Relaxed structures: NiPd2In

Hydrostatic pressure was applied to NiPd2In. The atoms and the lattice relaxed at each pressure.

NiPd2In (F-43m), unstable to distortion according to a learned potential, relaxed in PBEsol (VASP):
{"group": "F-43m", "cell": {"a": 6.178}, "sites": [["In", "4a", 0, 0, 0], ["Ni", "4c", 0.25, 0.25, 0.25], ["Pd", "4b", 0, 0, 0.5], ["Pd", "4d", 0.25, 0.25, 0.75]]}

NiPd2In (F-43m), at 2 GPa, relaxed in PBEsol (VASP):
{"group": "F-43m", "cell": {"a": 6.155}, "sites": [["In", "4a", 0, 0, 0], ["Ni", "4c", 0.25, 0.25, 0.25], ["Pd", "4b", 0, 0, 0.5], ["Pd", "4d", 0.25, 0.25, 0.75]]}

NiPd2In (F-43m), at 4 GPa, relaxed in PBEsol (VASP):
{"group": "F-43m", "cell": {"a": 6.133}, "sites": [["In", "4a", 0, 0, 0], ["Ni", "4c", 0.25, 0.25, 0.25], ["Pd", "4b", 0, 0, 0.5], ["Pd", "4d", 0.25, 0.25, 0.75]]}

NiPd2In (F-43m), at 6 GPa, relaxed in PBEsol (VASP):
{"group": "F-43m", "cell": {"a": 6.112}, "sites": [["In", "4a", 0, 0, 0], ["Ni", "4c", 0.25, 0.25, 0.25], ["Pd", "4b", 0, 0, 0.5], ["Pd", "4d", 0.25, 0.25, 0.75]]}
